Relaxed structures: Hf4NbCN4

One point defect at a time was put into Hf4NbCN4: N vacancy (site 2 of 4); Hf vacancy (site 1 of 4); H interstitial. The perfect cell has 30 atoms. Its lattice was held, and the atoms relaxed.

A neutral N vacancy (site 2 of 4) in Hf4NbCN4 (R3m), 30-atom cell, relaxed in r2SCAN:
29
Lattice="-4.804 2.7736 0 -4.804 -2.7736 0 1.6013 0.9245 13.0398" pbc="T T T"
N -3.21 -1.845 1.279
N -4.804 0.916 1.279
N -1.595 0.928 1.273
Hf -4.803 -0.924 2.714
Hf -6.405 1.849 2.681
Hf -3.203 1.85 2.681
C -6.398 -0.004 3.962
C -3.21 -0.004 3.963
C 0 0.008 3.962
Nb -7.972 0.904 5.2
Nb -1.636 0.905 5.199
Nb -4.805 0.965 5.2
N -6.404 1.848 6.552
N -3.203 1.85 6.552
Hf -6.422 0.009 7.77
Hf -3.185 0.01 7.77
Hf -4.804 2.755 7.77
N -8.001 0.923 9.11
N -4.803 0.93 9.11
N -1.607 0.922 9.108
Hf -4.807 -0.926 10.419
Hf -1.6 -0.923 10.413
Hf -3.201 1.849 10.413
N -6.4 -0.004 11.731
N -3.209 -0.004 11.728
N 0 0.007 11.731
Hf -8.004 0.924 13.014
Hf -4.803 0.927 13.014
Hf -1.607 0.921 13.016

A neutral N vacancy (site 2 of 4) in Hf4NbCN4 (R3m), 30-atom cell, relaxed in PBEsol (doubtful: it relaxed to a cell whose proportions differ from the given one's by over 8%):
29
Lattice="-4.7739 2.7562 0 -4.7739 -2.7562 0 1.5913 0.9187 12.9639" pbc="T T T"
N -3.192 -1.832 1.28
N -4.774 0.908 1.28
N -1.583 0.924 1.275
Hf -6.365 1.837 2.646
Hf -3.183 1.838 2.646
Hf -4.773 -0.918 2.69
C -6.356 -0.005 3.949
C -3.192 -0.005 3.949
C 0 0.01 3.949
Nb -7.9 0.886 5.168
Nb -1.648 0.886 5.167
Nb -4.774 0.984 5.168
N -6.364 1.837 6.495
N -3.183 1.839 6.495
Hf -6.397 0.018 7.741
Hf -3.15 0.019 7.741
Hf -4.774 2.72 7.741
N -3.182 -1.837 9.049
N -4.773 0.919 9.049
N -1.591 0.919 9.048
Hf -4.776 -0.92 10.353
Hf -1.59 -0.918 10.353
Hf -3.181 1.838 10.353
N -6.359 -0.003 11.661
N -3.189 -0.004 11.657
N 0 0.007 11.661
Hf -7.954 0.919 12.944
Hf -4.773 0.92 12.944
Hf -1.597 0.916 12.946

A neutral Hf vacancy (site 1 of 4) in Hf4NbCN4 (R3m), 30-atom cell, relaxed in r2SCAN:
29
Lattice="-4.804 2.7736 0 -4.804 -2.7736 0 1.6013 0.9245 13.0398" pbc="T T T"
Hf -6.405 -0.003 0.013
Hf -3.205 0.001 0.013
N -3.092 -1.785 1.304
N -4.804 0.799 1.302
N -1.71 0.987 1.302
Hf -4.801 -0.96 2.642
Hf -1.565 -0.904 2.631
Hf -3.232 1.87 2.642
C -6.399 0 3.939
C -3.199 0.005 3.939
C -0.003 -0.002 3.928
Nb -3.216 -1.857 5.164
Nb -1.579 0.906 5.182
Nb -4.809 0.953 5.182
N -4.807 -0.92 6.565
N -1.6 -0.924 6.565
N -3.2 1.844 6.565
Hf -6.421 0.006 7.801
Hf -3.205 -0.017 7.801
Hf 0.011 0.007 7.828
N -3.198 -1.846 9.095
N -4.806 0.918 9.121
N -1.608 0.926 9.121
Hf -4.754 -0.956 10.45
Hf -1.656 -0.956 10.454
Hf -3.205 1.908 10.45
N -6.324 -0.048 11.687
N -0.085 -0.049 11.683
N -3.203 0.095 11.687

A neutral Hf vacancy (site 1 of 4) in Hf4NbCN4 (R3m), 30-atom cell, relaxed in PBEsol (doubtful: it relaxed to a cell whose proportions differ from the given one's by over 8%):
29
Lattice="-4.7739 2.7562 0 -4.7739 -2.7562 0 1.5913 0.9187 12.9639" pbc="T T T"
Hf -6.365 -0.002 0.009
Hf -3.184 0.001 0.009
N -3.09 -1.784 1.303
N -4.774 0.813 1.302
N -1.683 0.972 1.302
Hf -4.772 -0.955 2.619
Hf -1.557 -0.899 2.614
Hf -3.213 1.857 2.619
C -6.361 -0.001 3.922
C -3.181 0.004 3.922
C -0.003 -0.002 3.926
Nb -3.19 -1.842 5.15
Nb -4.776 0.932 5.164
Nb -1.581 0.911 5.164
N -4.777 -0.914 6.504
N -1.589 -0.918 6.504
N -3.18 1.833 6.504
Hf -6.377 0.006 7.755
Hf -3.183 -0.013 7.755
Hf 0.01 0.006 7.772
N -3.18 -1.836 9.04
N -4.775 0.915 9.068
N -1.595 0.92 9.068
Hf -4.726 -0.948 10.389
Hf -1.642 -0.948 10.392
Hf -3.184 1.894 10.389
N -6.296 -0.04 11.624
N -0.071 -0.041 11.622
N -3.183 0.08 11.624

A neutral H interstitial in Hf4NbCN4 (R3m), 30-atom cell, relaxed in r2SCAN:
31
Lattice="-4.804 2.7736 0 -4.804 -2.7736 0 1.6013 0.9245 13.0398" pbc="T T T"
Hf -3.214 -0.053 0.01
Hf -0.091 -0.053 0.009
Hf -6.457 0.017 0.01
H -1.653 -0.954 0.662
N -3.379 -1.951 1.331
N -4.73 0.822 1.331
N -1.653 1.039 1.331
Hf -4.855 -0.955 2.718
Hf -1.653 -0.955 2.709
Hf -3.254 1.82 2.718
C -6.457 -0.021 3.981
C -3.247 -0.034 3.981
C -0.059 -0.034 3.974
Nb -3.254 -1.879 5.22
Nb -4.86 0.903 5.219
Nb -1.648 0.886 5.219
N -4.857 -0.956 6.593
N -1.651 -0.953 6.591
N -3.257 1.819 6.593
Hf -6.457 -0.03 7.784
Hf -3.255 -0.03 7.784
Hf -0.052 -0.03 7.83
N -3.25 -1.876 9.097
N -4.854 0.887 9.096
N -1.659 0.899 9.096
Hf -1.668 -0.963 10.43
Hf -4.857 -0.936 10.433
Hf -3.239 1.809 10.433
N -0.053 -0.03 11.576
N -6.457 -0.029 11.783
N -3.254 -0.03 11.783

A neutral H interstitial in Hf4NbCN4 (R3m), 30-atom cell, relaxed in PBEsol (doubtful: it relaxed to a cell whose proportions differ from the given one's by over 8%):
31
Lattice="-4.7739 2.7562 0 -4.7739 -2.7562 0 1.5913 0.9187 12.9639" pbc="T T T"
Hf -6.417 0.008 0.011
Hf -3.201 -0.049 0.011
Hf -0.084 -0.049 0.011
H -1.643 -0.949 0.667
N -3.346 -1.932 1.331
N -4.713 0.824 1.332
N -1.643 1.019 1.332
Hf -4.825 -0.948 2.696
Hf -1.643 -0.948 2.678
Hf -3.233 1.808 2.696
C -6.416 -0.022 3.97
C -3.227 -0.033 3.97
C -0.058 -0.033 3.961
Nb -3.232 -1.866 5.203
Nb -4.832 0.9 5.202
Nb -1.637 0.877 5.202
N -4.826 -0.95 6.527
N -1.641 -0.948 6.529
N -3.235 1.808 6.527
Hf -6.416 -0.03 7.742
Hf -3.234 -0.029 7.742
Hf -0.052 -0.03 7.779
N -3.23 -1.865 9.047
N -4.824 0.883 9.048
N -1.647 0.893 9.048
Hf -1.653 -0.954 10.363
Hf -4.826 -0.936 10.365
Hf -3.224 1.801 10.365
N -0.052 -0.03 11.527
N -6.416 -0.029 11.703
N -3.233 -0.029 11.703
